Relaxed structures: Rh2Zn4GeSi

In Rh2Zn4GeSi, every Rh atom was replaced by Cu or Au. Each began in the structure of Rh2Zn4GeSi, and the atoms and the lattice relaxed within its symmetry.

Rh2Zn4GeSi (P-6m2), relaxed in SOGGA (VASP):
{"group": "P-6m2", "cell": {"a": 4.063, "c": 8.105}, "sites": [["Ge", "1e", "2/3", "1/3", 0], ["Rh", "1a", 0, 0, 0], ["Rh", "1d", "1/3", "2/3", 0.5], ["Si", "1f", "2/3", "1/3", 0.5], ["Zn", "2g", 0, 0, 0.3256], ["Zn", "2h", "1/3", "2/3", 0.1791]]}

Rh2Zn4GeSi (P-6m2), relaxed in r2SCAN+D3(BJ) (our DFT code):
{"group": "P-6m2", "cell": {"a": 4.063, "c": 8.142}, "sites": [["Ge", "1e", "2/3", "1/3", 0], ["Rh", "1a", 0, 0, 0], ["Rh", "1d", "1/3", "2/3", 0.5], ["Si", "1f", "2/3", "1/3", 0.5], ["Zn", "2g", 0, 0, 0.3256], ["Zn", "2h", "1/3", "2/3", 0.1798]]}

Cu2Zn4GeSi (P-6m2), unstable to distortion according to a learned potential, relaxed in PBEsol (our DFT code):
{"group": "P-6m2", "cell": {"a": 4.11, "c": 7.922}, "sites": [["Cu", "1a", 0, 0, 0], ["Cu", "1d", "1/3", "2/3", 0.5], ["Ge", "1e", "2/3", "1/3", 0], ["Si", "1f", "2/3", "1/3", 0.5], ["Zn", "2g", 0, 0, 0.3258], ["Zn", "2h", "1/3", "2/3", 0.1798]]}

Cu2Zn4GeSi (P-6m2), unstable to distortion according to a learned potential, relaxed in SOGGA (VASP):
{"group": "P-6m2", "cell": {"a": 4.1, "c": 7.859}, "sites": [["Cu", "1a", 0, 0, 0], ["Cu", "1d", "1/3", "2/3", 0.5], ["Ge", "1e", "2/3", "1/3", 0], ["Si", "1f", "2/3", "1/3", 0.5], ["Zn", "2g", 0, 0, 0.3266], ["Zn", "2h", "1/3", "2/3", 0.1787]]}

Cu2Zn4GeSi (P-6m2), unstable to distortion according to a learned potential, relaxed in r2SCAN+D3(BJ) (our DFT code):
{"group": "P-6m2", "cell": {"a": 4.078, "c": 7.957}, "sites": [["Cu", "1a", 0, 0, 0], ["Cu", "1d", "1/3", "2/3", 0.5], ["Ge", "1e", "2/3", "1/3", 0], ["Si", "1f", "2/3", "1/3", 0.5], ["Zn", "2g", 0, 0, 0.3268], ["Zn", "2h", "1/3", "2/3", 0.1795]]}

Cu2Zn4GeSi (P-6m2), unstable to distortion according to a learned potential, relaxed in HSE06 (our DFT code):
{"group": "P-6m2", "cell": {"a": 4.141, "c": 8.17}, "sites": [["Cu", "1a", 0, 0, 0], ["Cu", "1d", "1/3", "2/3", 0.5], ["Ge", "1e", "2/3", "1/3", 0], ["Si", "1f", "2/3", "1/3", 0.5], ["Zn", "2g", 0, 0, 0.3262], ["Zn", "2h", "1/3", "2/3", 0.1799]]}

Au2Zn4GeSi (P-6m2), unstable to distortion according to a learned potential, relaxed in PBEsol (our DFT code):
{"group": "P-6m2", "cell": {"a": 4.468, "c": 7.737}, "sites": [["Au", "1a", 0, 0, 0], ["Au", "1d", "1/3", "2/3", 0.5], ["Ge", "1e", "2/3", "1/3", 0], ["Si", "1f", "2/3", "1/3", 0.5], ["Zn", "2g", 0, 0, 0.3327], ["Zn", "2h", "1/3", "2/3", 0.1688]]}

Au2Zn4GeSi (P-6m2), unstable to distortion according to a learned potential, relaxed in SOGGA (VASP):
{"group": "P-6m2", "cell": {"a": 4.44, "c": 7.719}, "sites": [["Au", "1a", 0, 0, 0], ["Au", "1d", "1/3", "2/3", 0.5], ["Ge", "1e", "2/3", "1/3", 0], ["Si", "1f", "2/3", "1/3", 0.5], ["Zn", "2g", 0, 0, 0.3327], ["Zn", "2h", "1/3", "2/3", 0.1689]]}

Au2Zn4GeSi (P-6m2), unstable to distortion according to a learned potential, relaxed in r2SCAN+D3(BJ) (our DFT code):
{"group": "P-6m2", "cell": {"a": 4.458, "c": 7.747}, "sites": [["Au", "1a", 0, 0, 0], ["Au", "1d", "1/3", "2/3", 0.5], ["Ge", "1e", "2/3", "1/3", 0], ["Si", "1f", "2/3", "1/3", 0.5], ["Zn", "2g", 0, 0, 0.3326], ["Zn", "2h", "1/3", "2/3", 0.1689]]}

Au2Zn4GeSi (P-6m2), unstable to distortion according to a learned potential, relaxed in HSE06 (our DFT code):
{"group": "P-6m2", "cell": {"a": 4.478, "c": 7.965}, "sites": [["Au", "1a", 0, 0, 0], ["Au", "1d", "1/3", "2/3", 0.5], ["Ge", "1e", "2/3", "1/3", 0], ["Si", "1f", "2/3", "1/3", 0.5], ["Zn", "2g", 0, 0, 0.3299], ["Zn", "2h", "1/3", "2/3", 0.1723]]}

Cu2Zn4GeSi (P-6m2), held on the lattice of Rh2Zn4GeSi, relaxed in r2SCAN (our DFT code):
{"group": "P-6m2", "cell": {"a": 4.082, "c": 8.205}, "sites": [["Cu", "1a", 0, 0, 0], ["Cu", "1d", "1/3", "2/3", 0.5], ["Ge", "1e", "2/3", "1/3", 0], ["Si", "1f", "2/3", "1/3", 0.5], ["Zn", "2g", 0, 0, 0.3275], ["Zn", "2h", "1/3", "2/3", 0.1802]]}

Cu2Zn4GeSi (P-6m2), held on the lattice of Rh2Zn4GeSi, relaxed in PBEsol (our DFT code):
{"group": "P-6m2", "cell": {"a": 4.071, "c": 8.142}, "sites": [["Cu", "1a", 0, 0, 0], ["Cu", "1d", "1/3", "2/3", 0.5], ["Ge", "1e", "2/3", "1/3", 0], ["Si", "1f", "2/3", "1/3", 0.5], ["Zn", "2g", 0, 0, 0.3259], ["Zn", "2h", "1/3", "2/3", 0.1808]]}

Cu2Zn4GeSi (P-6m2), held on the lattice of Rh2Zn4GeSi, relaxed in SOGGA (VASP):
{"group": "P-6m2", "cell": {"a": 4.063, "c": 8.105}, "sites": [["Cu", "1a", 0, 0, 0], ["Cu", "1d", "1/3", "2/3", 0.5], ["Ge", "1e", "2/3", "1/3", 0], ["Si", "1f", "2/3", "1/3", 0.5], ["Zn", "2g", 0, 0, 0.3268], ["Zn", "2h", "1/3", "2/3", 0.1797]]}

Cu2Zn4GeSi (P-6m2), held on the lattice of Rh2Zn4GeSi, relaxed in r2SCAN+D3(BJ) (our DFT code):
{"group": "P-6m2", "cell": {"a": 4.063, "c": 8.142}, "sites": [["Cu", "1a", 0, 0, 0], ["Cu", "1d", "1/3", "2/3", 0.5], ["Ge", "1e", "2/3", "1/3", 0], ["Si", "1f", "2/3", "1/3", 0.5], ["Zn", "2g", 0, 0, 0.3273], ["Zn", "2h", "1/3", "2/3", 0.18]]}

Cu2Zn4GeSi (P-6m2), held on the lattice of Rh2Zn4GeSi, relaxed in HSE06 (our DFT code):
{"group": "P-6m2", "cell": {"a": 4.085, "c": 8.253}, "sites": [["Cu", "1a", 0, 0, 0], ["Cu", "1d", "1/3", "2/3", 0.5], ["Ge", "1e", "2/3", "1/3", 0], ["Si", "1f", "2/3", "1/3", 0.5], ["Zn", "2g", 0, 0, 0.3269], ["Zn", "2h", "1/3", "2/3", 0.18]]}
